Crystal record: Y2Rh3Al (R-3m)

This crystal was built from Ca2Rh3Al (R-3m) by replacing Ca by Y.

How was it computed?
We optimised the atoms and lattice with plane-wave r2SCAN in our DFT code, keeping the symmetry. For comparison we relaxed it with PBEsol (our DFT code).

Computing times, on virtual CPUs of a shared Intel Xeon server
Method | k-points | One run
r2SCAN (our DFT code) | 8×8×8 | 2.4 min on 1 CPU
PBEsol (our DFT code) | 8×8×8 | 74 s on 1 CPU
LAK (VASP) | 8×8×8 | not given
HSE06 (our DFT code) | 7×7×7 | 4.7 min on 4 CPUs
One run is the wall time to compute the 6-atom cell from scratch, at fixed geometry with those k-points, plus any analysis of its bands, orbitals and charges, which differs between methods.

The plasma energy is the unscreened one, from the bands' slopes on the Fermi surface, which was sampled on a fine grid of its own, and not on the k-mesh. It is not the plasmon's energy, which is shifted by transitions between bands. Among metals that have been measured, Drude fits to optical data mostly come within 10% of such values for simple and noble metals. They are up to about 40% lower for transition metals and their compounds, and lower still for strongly correlated ones. The mean over directions is a root mean square, and can be far from the value in any one direction: here the values in the basal plane and along c differ by a factor of up to 1.5. The resistivity is only the part that phonons cause in a perfect, ordered crystal, by the Boltzmann equation with harmonic phonons and no thermal expansion. In tests, half of 74 compounds measured 1.1 to 2 times r2SCAN's value, or 1.2 to 2.1 times PBEsol's, in part from their defects. A quarter measured more, carbides often several times as much, and a few about a third less than was computed. The mean over directions is the inverse of the mean conductivity, and is near a polycrystal's value.

What does the calculation predict?
Property | r2SCAN | PBEsol
Formation energy (eV/atom) | −0.961 | −0.894
Volume per atom (Å³) | 17.77 | 17.37
Resistivity from phonons at 300 K (mean over directions), in μΩ cm | 19.8 | 19.4
Drude plasma energy (mean over directions), in eV | 4.10 | 4.06

It has no band gap in r2SCAN, and the states at the Fermi level are mainly Rh d and Y d. It has none in HSE06 either.

What is known of its stability?
At 0 K, r2SCAN finds no imaginary vibration in a supercell of 48 atoms.

Where are the atoms?
The crystal is trigonal (R-3m). Its primitive cell in POSCAR format:
Y2Rh3Al
1.0
2.8116 1.6233 3.893
-2.8116 1.6233 3.893
0 -3.2465 3.893
Al Y Rh
1 2 3
Direct
0 0 0
0.3687 0.3687 0.3687
0.6313 0.6313 0.6313
0 0 0.5
0.5 0 0
0 0.5 0